Relaxed structures: DyVO4

Films of DyVO4 with (001) faces were cut to different thicknesses. Each has the bulk's composition, and bare surfaces. The in-plane lattice was held at the bulk's, and all atoms relaxed.

DyVO4 (I41/a), spin-polarized, relaxed in PBEsol:
{"group": "I4_1/a", "origin": 2, "cell": {"a": 5.01, "c": 11.132}, "sites": [["Dy", "4a", 0, 0.25, 0.125], ["O", "16f", 0.147, 0.4962, 0.294], ["V", "4b", 0, 0.25, 0.625]]}

DyVO4 (I41/a), spin-polarized, relaxed in r2SCAN:
{"group": "I4_1/a", "origin": 2, "cell": {"a": 5.035, "c": 11.211}, "sites": [["Dy", "4a", 0, 0.25, 0.125], ["O", "16f", 0.1445, 0.4969, 0.2946], ["V", "4b", 0, 0.25, 0.625]]}

The (001) surface of DyVO4 (I41/a), 5.6 Å film, spin-polarized, relaxed in PBEsol:
12
Lattice="5.01 0 0 0 5.01 0 0 0 17.5862" pbc="T T F"
O 3.642 0.852 6.516
O 1.368 4.158 6.516
V 2.505 0 7.416
Dy 0 2.505 7.518
O 1.646 1.287 8.285
O 3.364 3.723 8.285
O 4.151 1.287 9.302
O 0.859 3.723 9.302
Dy 2.505 2.505 10.068
V 0 0 10.17
O 1.137 0.852 11.07
O 3.873 4.158 11.07

The (001) surface of DyVO4 (I41/a), 8.3 Å film, spin-polarized, relaxed in PBEsol:
18
Lattice="5.01 0 0 0 5.01 0 0 0 20.3695" pbc="T T F"
O 3.658 0.847 6.517
O 1.352 4.163 6.517
V 2.505 0 7.412
Dy 0 2.505 7.497
O 1.679 1.295 8.29
O 3.331 3.715 8.29
O 4.231 1.26 9.3
O 0.779 3.75 9.3
V 0 0 10.185
Dy 2.505 2.505 10.185
O 1.26 0.779 11.07
O 3.75 4.231 11.07
O 3.715 1.679 12.079
O 1.295 3.331 12.079
Dy 2.505 0 12.872
V 0 2.505 12.958
O 0.847 1.352 13.853
O 4.163 3.658 13.853
